Relaxed structures: PbSi5C6

In PbSi5C6, one Si atom in 15 (site 1 of 5) was replaced by Al or Ga. All runs used one cell of 36 atoms, in which the atoms and the lattice relaxed.

Al substituting for Si (site 1 of 5) in PbSi5C6 (P3m1), 1 in 15, relaxed in PBEsol (GPAW):
{"group": "P31m", "cell": {"a": 5.508, "c": 15.862}, "sites": [["Al", "1a", 0, 0, 0.1745], ["C", "1a", 0, 0, 0.3008], ["C", "1a", 0, 0, 0.9819], ["C", "2b", "1/3", "2/3", 0.2956], ["C", "2b", "1/3", "2/3", 0.9786], ["C", "3c", 0, 0.3334, 0.6131], ["C", "3c", 0, 0.3519, 0.1355], ["C", "3c", 0, 0.6652, 0.4547], ["C", "3c", 0, 0.6685, 0.767], ["Pb", "1a", 0, 0, 0.8395], ["Pb", "2b", "1/3", "2/3", 0.8374], ["Si", "2b", "1/3", "2/3", 0.1746], ["Si", "3c", 0, 0.3331, 0.4916], ["Si", "3c", 0, 0.3371, 0.0192], ["Si", "3c", 0, 0.6671, 0.6496], ["Si", "3c", 0, 0.6685, 0.3334]]}

Ga substituting for Si (site 1 of 5) in PbSi5C6 (P3m1), 1 in 15, relaxed in PBEsol (GPAW) (doubtful):
{"group": "P31m", "cell": {"a": 5.513, "c": 15.885}, "sites": [["C", "1a", 0, 0, 0.3031], ["C", "1a", 0, 0, 0.9819], ["C", "2b", "1/3", "2/3", 0.2956], ["C", "2b", "1/3", "2/3", 0.9777], ["C", "3c", 0, 0.3334, 0.6133], ["C", "3c", 0, 0.3571, 0.1346], ["C", "3c", 0, 0.6649, 0.4551], ["C", "3c", 0, 0.669, 0.767], ["Ga", "1a", 0, 0, 0.1749], ["Pb", "1a", 0, 0, 0.8394], ["Pb", "2b", "1/3", "2/3", 0.8366], ["Si", "2b", "1/3", "2/3", 0.1748], ["Si", "3c", 0, 0.333, 0.4921], ["Si", "3c", 0, 0.3378, 0.0183], ["Si", "3c", 0, 0.6672, 0.6499], ["Si", "3c", 0, 0.6678, 0.3341]]}
